Computed properties of Li6SbAsO8 (P2)

The starting structure is that of Li3SbO4 (P2/c), with half of the Sb replaced by As in one ordered arrangement.

Method
Structure relaxed by PBEsol in the program VASP. Also run on that structure: the hybrid HSE06@PBE (GPAW). Relaxed separately: the machine-learned potential SevenNet-l3i5.

Computing times, on virtual CPUs of a shared server
Method | k-points | One run
PBEsol (VASP) | 6×4×5 | not given
TPSS (VASP) | 6×4×5 | not given
HSE06@PBE (GPAW) | 3×3×3 | 2.3 min on 4 CPUs
SevenNet-l3i5 | n/a | 1.3 s on 1 CPU
One run is the wall time to compute the 16-atom cell from scratch, at fixed geometry with those k-points, plus any analysis of its bands, orbitals and charges, which differs between methods.

Structure
The crystal is monoclinic (P2). Its primitive cell in extended XYZ format, in Å:
16
Lattice="-1.633 0 4.7318 0 -5.9494 0 5.0823 0 -0.012" pbc="T T T"
Li 2.541 -2.565 -0.006
Li 1.725 -3.551 2.36
Li 0 -3.661 0
Li -0.817 -2.333 2.366
Li 1.725 -0.845 2.36
Li 2.541 -5.103 -0.006
O 3.531 -0.54 1.246
O 3.448 -3.865 1.314
O 2.531 -2.151 3.652
O 0.919 -2.151 1.068
O 0.685 -5.269 1.235
O 2.764 -5.269 3.485
O 0.001 -3.865 3.406
O -0.081 -0.54 3.474
As -0.817 -5.071 2.366
Sb 0 -0.816 0

Sb has 6 O at 1.94 to 2.06 Å; As has 6 O at 1.79 to 1.94 Å.

Properties
Property | Method and value
Band gap (eV) | PBEsol gives 3.28, HSE06@PBE gives 5.12
Formation energy (eV/atom) | PBEsol gives −1.929, SevenNet-l3i5 gives −1.827
Volume per atom (Å³) | PBEsol gives 8.93, SevenNet-l3i5 gives 9.30
Bulk modulus (GPa) | SevenNet-l3i5 gives 94
Harmonic-mean electron mass (m_e) | PBEsol gives 0.598

In PBEsol the gap is nearly direct; the valence edge is mainly O p.

Stability
At 0 K, SevenNet-l3i5 finds no imaginary vibration in a supercell of 64 atoms.